Relaxed structures: Hg2BiCl

In Hg2BiCl, every Hg atom was replaced by Mg, Cu or Cd. Each began in the structure of Hg2BiCl, and the atoms and the lattice relaxed within its symmetry.

Mg2BiCl (R3m), unstable to distortion according to a learned potential, relaxed in PBE (GPAW):
{"group": "R3m", "cell": {"a": 4.912, "c": 15.976}, "sites": [["Bi", "3a", 0, 0, 0.855], ["Cl", "3a", 0, 0, 0.3498], ["Mg", "3a", 0, 0, 0.0403], ["Mg", "3a", 0, 0, 0.5049]]}

Cd2BiCl (R3m), unstable to distortion according to a learned potential, relaxed in PBE (GPAW) (doubtful):
{"group": "R3m", "cell": {"a": 4.888, "c": 21.239}, "sites": [["Bi", "3a", 0, 0, 0.8637], ["Cd", "3a", 0, 0, 0.5135], ["Cd", "3a", 0, 0, 0.9965], ["Cl", "3a", 0, 0, 0.3763]]}

Cd2BiCl (R3m), held on the lattice of Hg2BiCl, relaxed in PBE (GPAW):
{"group": "R3m", "cell": {"a": 4.97, "c": 21.47}, "sites": [["Bi", "3a", 0, 0, 0.1364], ["Cd", "3a", 0, 0, 0.0047], ["Cd", "3a", 0, 0, 0.4858], ["Cl", "3a", 0, 0, 0.6232]]}
